Relaxed structures: CdSiAs2

Films of CdSiAs2 with (11-20) faces were cut to different thicknesses. Each has the bulk's composition, and bare surfaces. Indices refer to the conventional cell of the ordered crystal (R3m). The in-plane lattice was held at the bulk's, and all atoms relaxed.

The (11-20) surface of CdSiAs2 (R3m), 4.1 Å film, relaxed in PBEsol (Quantum ESPRESSO):
8
Lattice="7.1609 0.0033 0 -2.3496 6.6998 0 0 0 15.0474" pbc="T T F"
As 3.873 2.476 5.947
As -1.077 5.626 6.7
Si 5.643 3.334 7.114
Cd 3.561 0.296 7.323
Cd 2.386 3.646 7.724
Si 4.468 6.684 7.934
As 0.098 2.276 8.348
As 2.699 5.826 9.1

The (11-20) surface of CdSiAs2 (R3m), 6.1 Å film, relaxed in PBEsol (Quantum ESPRESSO):
12
Lattice="7.1609 0.0033 0 -2.3496 6.6998 0 0 0 17.0947" pbc="T T F"
As 3.792 2.702 6.061
As -1.241 5.702 6.561
Cd 3.454 0.264 6.86
Si 5.577 3.468 7.308
As 0.167 2.271 8.547
Cd 2.777 3.12 8.547
As 2.66 5.738 8.547
Si 4.881 6.496 8.547
Si 5.577 3.468 9.787
Cd 3.454 0.264 10.235
As -1.241 5.702 10.534
As 3.792 2.702 11.034

The (11-20) surface of CdSiAs2 (R3m), 8.2 Å film, relaxed in PBEsol (Quantum ESPRESSO):
16
Lattice="7.1609 0.0033 0 -2.3496 6.6998 0 0 0 19.1421" pbc="T T F"
As 3.862 2.66 5.835
As -1.271 5.764 6.686
Cd 3.474 0.331 6.959
Si 5.602 3.437 7.062
Cd 2.673 3.252 8.193
As 0.027 2.383 8.541
Si 4.735 6.551 8.613
As 2.547 5.787 8.687
As 3.722 2.437 10.455
Si 5.91 3.201 10.529
As -1.147 5.733 10.601
Cd 1.499 6.602 10.95
Si 6.777 0.087 12.08
Cd 2.299 3.681 12.183
As -0.096 2.414 12.456
As 2.688 6.01 13.307
